Relaxed structures: YCu4Ga8

One point defect at a time was put into YCu4Ga8: Cu vacancy; Ga-on-Cu antisite; C interstitial. The perfect cell has 26 atoms. Its lattice was held, and the atoms relaxed.

YCu4Ga8 (C2/m), relaxed in r2SCAN:
{"group": "C2/m", "cell": {"a": 10.161, "b": 8.72, "c": 5.216, "beta": 120.89}, "sites": [["Cu", "4e", 0.25, 0.25, 0], ["Cu", "4f", 0.25, 0.25, 0.5], ["Ga", "4g", 0, 0.3469, 0], ["Ga", "4h", 0, 0.218, 0.5], ["Ga", "4i", 0.1536, 0.5, 0.6532], ["Ga", "4i", 0.2181, 0, 0.7187], ["Y", "2a", 0, 0, 0]]}

YCu4Ga8 (C2/m), relaxed in PBEsol:
{"group": "C2/m", "cell": {"a": 10.122, "b": 8.696, "c": 5.179, "beta": 120.78}, "sites": [["Cu", "4e", 0.25, 0.25, 0], ["Cu", "4f", 0.25, 0.25, 0.5], ["Ga", "4g", 0, 0.3467, 0], ["Ga", "4h", 0, 0.2164, 0.5], ["Ga", "4i", 0.1537, 0.5, 0.6541], ["Ga", "4i", 0.2167, 0, 0.7159], ["Y", "2a", 0, 0, 0]]}

YCu4Ga8 (C2/m), relaxed in r2SCAN+D3(BJ):
{"group": "C2/m", "cell": {"a": 10.09, "b": 8.663, "c": 5.173, "beta": 120.84}, "sites": [["Cu", "4e", 0.25, 0.25, 0], ["Cu", "4f", 0.25, 0.25, 0.5], ["Ga", "4g", 0, 0.3471, 0], ["Ga", "4h", 0, 0.2178, 0.5], ["Ga", "4i", 0.1535, 0.5, 0.6532], ["Ga", "4i", 0.2178, 0, 0.7184], ["Y", "2a", 0, 0, 0]]}

A neutral Cu vacancy in YCu4Ga8 (C2/m), 26-atom cell, relaxed in r2SCAN:
25
Lattice="-4.3598 4.3598 2.608 4.3598 4.3598 2.608 4.3598 4.3598 -7.8241" pbc="T T T"
Ga 4.439 6.323 -5.3
Ga 2.45 4.378 -5.208
Ga 5.719 8.688 -5.231
Cu 2.18 2.18 -3.912
Cu 2.241 6.539 -3.908
Ga 1.921 8.806 -2.686
Ga 1.334 4.365 -2.596
Y 4.36 4.36 -2.608
Ga 0.022 6.847 -2.608
Ga 4.371 7.377 -2.599
Ga 4.343 10.065 -2.607
Cu 2.155 2.177 -1.291
Cu 2.18 6.54 -1.304
Cu 2.205 10.903 -1.317
Y 0 0 0
Ga 0.017 3.014 -0.001
Ga -0.012 5.703 -0.009
Ga 4.338 6.233 0
Ga 3.025 8.714 -0.012
Ga 2.438 4.274 0.078
Cu -2.18 2.18 1.304
Cu 2.119 6.541 1.3
Ga -1.359 4.391 2.623
Ga 1.91 8.702 2.6
Ga -0.08 6.756 2.692

A neutral Cu vacancy in YCu4Ga8 (C2/m), 26-atom cell, relaxed in PBEsol:
25
Lattice="-4.3482 4.3482 2.5897 4.3482 4.3482 2.5897 4.3482 4.3482 -7.7692" pbc="T T T"
Ga 4.428 6.294 -5.264
Ga 2.461 4.369 -5.169
Ga 5.706 8.66 -5.19
Cu 2.174 2.174 -3.885
Cu 2.231 6.524 -3.881
Ga 1.908 8.782 -2.668
Y 4.348 4.348 -2.59
Ga 1.333 4.353 -2.577
Ga 0.024 6.842 -2.588
Ga 4.362 7.355 -2.585
Ga 4.328 10.042 -2.589
Cu 2.148 2.17 -1.283
Cu 2.174 6.522 -1.295
Cu 2.2 10.875 -1.307
Y 0 0 0
Ga 0.02 3.002 0
Ga -0.013 5.689 -0.004
Ga 4.324 6.202 -0.002
Ga 3.015 8.692 -0.013
Ga 2.44 4.263 0.078
Cu -2.174 2.174 1.295
Cu 2.117 6.52 1.291
Ga -1.358 4.384 2.601
Ga 1.887 8.676 2.579
Ga -0.079 6.751 2.674

A neutral Cu vacancy in YCu4Ga8 (C2/m), 26-atom cell, relaxed in r2SCAN+D3(BJ):
25
Lattice="-4.3316 4.3316 2.5867 4.3316 4.3316 2.5867 4.3316 4.3316 -7.7602" pbc="T T T"
Ga 4.412 6.28 -5.258
Ga 2.436 4.349 -5.166
Ga 5.681 8.631 -5.191
Cu 2.166 2.166 -3.88
Cu 2.225 6.497 -3.876
Ga 1.908 8.749 -2.665
Ga 1.326 4.336 -2.574
Y 4.332 4.332 -2.587
Ga 0.022 6.803 -2.588
Ga 4.343 7.329 -2.578
Ga 4.313 10.001 -2.589
Cu 2.14 2.16 -1.274
Cu 2.166 6.497 -1.293
Cu 2.192 10.834 -1.313
Y 0 0 0
Ga 0.018 2.994 0.002
Ga -0.012 5.666 -0.009
Ga 4.31 6.192 0.001
Ga 3.006 8.658 -0.013
Ga 2.423 4.246 0.078
Cu -2.166 2.166 1.293
Cu 2.107 6.498 1.29
Ga -1.35 4.364 2.604
Ga 1.896 8.646 2.579
Ga -0.08 6.715 2.672

A neutral Ga-on-Cu antisite in YCu4Ga8 (C2/m), 26-atom cell, relaxed in r2SCAN:
26
Lattice="-4.3598 4.3598 2.608 4.3598 4.3598 2.608 4.3598 4.3598 -7.8241" pbc="T T T"
Ga 2.478 4.335 -5.211
Ga 4.305 6.18 -5.159
Ga 5.666 8.782 -5.154
Cu 2.18 2.18 -3.912
Cu 6.51 6.537 -3.907
Cu 2.145 6.559 -3.907
Ga 1.341 4.365 -2.624
Y 4.36 4.36 -2.608
Ga -0.023 6.801 -2.602
Ga 4.343 7.384 -2.599
Ga 1.858 8.67 -2.551
Ga 4.409 10.028 -2.557
Cu 2.18 6.54 -1.304
Ga -0.049 3.052 -0.051
Ga 2.502 4.41 -0.057
Y 0 0 0
Ga 0.017 5.696 -0.009
Ga 4.383 6.278 -0.006
Ga 3.019 8.715 0.016
Cu -2.18 2.18 1.304
Ga 2.18 2.18 1.304
Cu -2.15 6.542 1.299
Cu 2.214 6.521 1.299
Ga -1.306 4.297 2.546
Ga 0.055 6.9 2.55
Ga 1.882 8.744 2.602

A neutral Ga-on-Cu antisite in YCu4Ga8 (C2/m), 26-atom cell, relaxed in PBEsol:
26
Lattice="-4.3482 4.3482 2.5897 4.3482 4.3482 2.5897 4.3482 4.3482 -7.7692" pbc="T T T"
Ga 2.476 4.322 -5.177
Ga 4.293 6.154 -5.123
Ga 5.653 8.76 -5.13
Cu 2.174 2.174 -3.885
Cu 2.14 6.535 -3.878
Cu 6.493 6.518 -3.882
Y 4.348 4.348 -2.59
Ga 1.339 4.352 -2.603
Ga -0.025 6.792 -2.586
Ga 4.332 7.359 -2.58
Ga 1.842 8.645 -2.534
Ga 4.397 10.002 -2.547
Cu 2.174 6.522 -1.295
Ga 2.506 4.4 -0.055
Y 0 0 0
Ga -0.049 3.043 -0.043
Ga 0.017 5.686 -0.01
Ga 4.373 6.252 -0.004
Ga 3.009 8.692 0.013
Cu -2.174 2.174 1.295
Ga 2.174 2.174 1.295
Cu -2.144 6.527 1.292
Cu 2.208 6.51 1.289
Ga -1.305 4.284 2.54
Ga 0.056 6.89 2.533
Ga 1.872 8.723 2.587

A neutral Ga-on-Cu antisite in YCu4Ga8 (C2/m), 26-atom cell, relaxed in r2SCAN+D3(BJ):
26
Lattice="-4.3316 4.3316 2.5867 4.3316 4.3316 2.5867 4.3316 4.3316 -7.7602" pbc="T T T"
Ga 2.462 4.309 -5.168
Ga 4.279 6.141 -5.118
Ga 5.629 8.723 -5.116
Cu 2.166 2.166 -3.88
Cu 2.134 6.515 -3.875
Cu 6.471 6.496 -3.878
Ga 1.331 4.336 -2.602
Y 4.332 4.332 -2.587
Ga -0.023 6.76 -2.581
Ga 4.316 7.336 -2.578
Ga 1.845 8.615 -2.532
Ga 4.379 9.962 -2.539
Cu 2.166 6.497 -1.293
Ga 2.486 4.379 -0.055
Y 0 0 0
Ga -0.047 3.033 -0.048
Ga 0.016 5.659 -0.008
Ga 4.354 6.235 -0.006
Ga 3.001 8.659 0.015
Cu -2.166 2.166 1.293
Ga 2.166 2.166 1.293
Cu -2.14 6.499 1.292
Cu 2.198 6.48 1.288
Ga -1.297 4.271 2.53
Ga 0.053 6.854 2.531
Ga 1.869 8.686 2.581

A neutral C interstitial in YCu4Ga8 (C2/m), 26-atom cell, relaxed in r2SCAN:
{"group": "C2/m", "cell": {"a": 10.161, "b": 8.72, "c": 10.161, "beta": 118.23}, "sites": [["C", "2a", 0, 0, 0], ["Cu", "4e", 0.25, 0.25, 0], ["Cu", "4f", 0.25, 0.25, 0.5], ["Cu", "8j", 0.0073, 0.2558, 0.7473], ["Ga", "4g", 0, 0.2321, 0], ["Ga", "4h", 0, 0.283, 0.5], ["Ga", "4i", 0.0762, 0, 0.4235], ["Ga", "4i", 0.0801, 0.5, 0.9235], ["Ga", "4i", 0.1065, 0.5, 0.3963], ["Ga", "4i", 0.1139, 0, 0.8799], ["Ga", "8j", 0.2439, 0.3461, 0.2518], ["Y", "4i", 0.2357, 0, 0.2374]]}

A neutral C interstitial in YCu4Ga8 (C2/m), 26-atom cell, relaxed in PBEsol:
{"group": "C2/m", "cell": {"a": 10.122, "b": 8.696, "c": 10.122, "beta": 118.44}, "sites": [["C", "2a", 0, 0, 0], ["Cu", "4e", 0.25, 0.25, 0], ["Cu", "4f", 0.25, 0.25, 0.5], ["Cu", "8j", 0.0071, 0.2555, 0.7474], ["Ga", "4g", 0, 0.2321, 0], ["Ga", "4h", 0, 0.284, 0.5], ["Ga", "4i", 0.0769, 0, 0.4239], ["Ga", "4i", 0.0799, 0.5, 0.9226], ["Ga", "4i", 0.1058, 0.5, 0.397], ["Ga", "4i", 0.1139, 0, 0.88], ["Ga", "8j", 0.2444, 0.3457, 0.2523], ["Y", "4i", 0.2354, 0, 0.2373]]}

A neutral C interstitial in YCu4Ga8 (C2/m), 26-atom cell, relaxed in r2SCAN+D3(BJ):
{"group": "C2/m", "cell": {"a": 10.09, "b": 8.663, "c": 10.09, "beta": 118.31}, "sites": [["C", "2a", 0, 0, 0], ["Cu", "4e", 0.25, 0.25, 0], ["Cu", "4f", 0.25, 0.25, 0.5], ["Cu", "8j", 0.007, 0.2557, 0.7473], ["Ga", "4g", 0, 0.2324, 0], ["Ga", "4h", 0, 0.2831, 0.5], ["Ga", "4i", 0.0763, 0, 0.4236], ["Ga", "4i", 0.08, 0.5, 0.9234], ["Ga", "4i", 0.1065, 0.5, 0.3963], ["Ga", "4i", 0.1141, 0, 0.8798], ["Ga", "8j", 0.2443, 0.3462, 0.252], ["Y", "4i", 0.2367, 0, 0.2385]]}
